LaRu2GeP (I4mm)

LaRu2GeP was built from SrRu2GeP (I4mm) by replacing Sr by La.

We optimised the atoms and lattice with plane-wave r2SCAN in our DFT code, keeping the symmetry. For comparison we relaxed it with the hybrid HSE06 (our DFT code).

Computing times, on virtual CPUs of a shared AMD EPYC server
Method | k-points | One run
r2SCAN (our DFT code) | 10×10×10 | 55 s on 1 CPU
SCAN (VASP) | 10×10×10 | not given
MS-PBEl (VASP) | 10×10×10 | not given
HSE06 (our DFT code) | 8×8×8 | 50 s on 4 CPUs
HISS+SOC (our DFT code) | 8×8×8 | 4.3 min on 16 CPUs
One run is the wall time to compute the 5-atom cell from scratch, at fixed geometry with those k-points, plus any analysis of its bands, orbitals and charges, which differs between methods.

The formation energy's elemental references include orthorhombic P. The plasma energy is the unscreened one, from the bands' slopes on the Fermi surface, which was sampled on a fine grid of its own, and not on the k-mesh. It is not the plasmon's energy, which is shifted by transitions between bands. Among metals that have been measured, Drude fits to optical data mostly come within 10% of such values for simple and noble metals. They are up to about 40% lower for transition metals and their compounds, and lower still for strongly correlated ones. The mean over directions is a root mean square, and can be far from the value in any one direction: here the values in the basal plane and along c differ by a factor of up to 1.6. The resistivity is only the part that phonons cause in a perfect, ordered crystal, by the Boltzmann equation with harmonic phonons and no thermal expansion. In tests, half of 74 compounds measured 1.1 to 2 times r2SCAN's value, or 1.2 to 2.1 times PBEsol's, in part from their defects. A quarter measured more, carbides often several times as much, and a few about a third less than was computed. The mean over directions is the inverse of the mean conductivity, and is near a polycrystal's value. HSE06 tends to make a metal's bands too wide and its moments too large, so a GGA is often nearer to measurement.

The crystal is tetragonal (I4mm). Its primitive cell in fractional coordinates:
a, b, c = 4.178, 4.178, 5.926 Å; α, β, γ = 110.64°, 69.36°, 90°
P 0.6413 0.3587 0.7175
Ge 0.3656 0.6344 0.2687
La 0.0013 0.9987 0.9974
Ru 0.7409 0.7591 0.5183
Ru 0.2409 0.2591 0.5183

Method | Formation energy (eV/atom) | Volume per atom (Å³) | Resistivity from phonons at 300 K (mean over directions), in μΩ cm | Drude plasma energy (mean over directions), in eV
r2SCAN | −0.976 | 17.93 | 28.2 | 3.94
HSE06 | −1.081 | 17.61 | n/a | n/a

It has no band gap in r2SCAN. It has none in HSE06 or HISS+SOC either.

At 0 K, r2SCAN finds no imaginary vibration in a supercell of 135 atoms.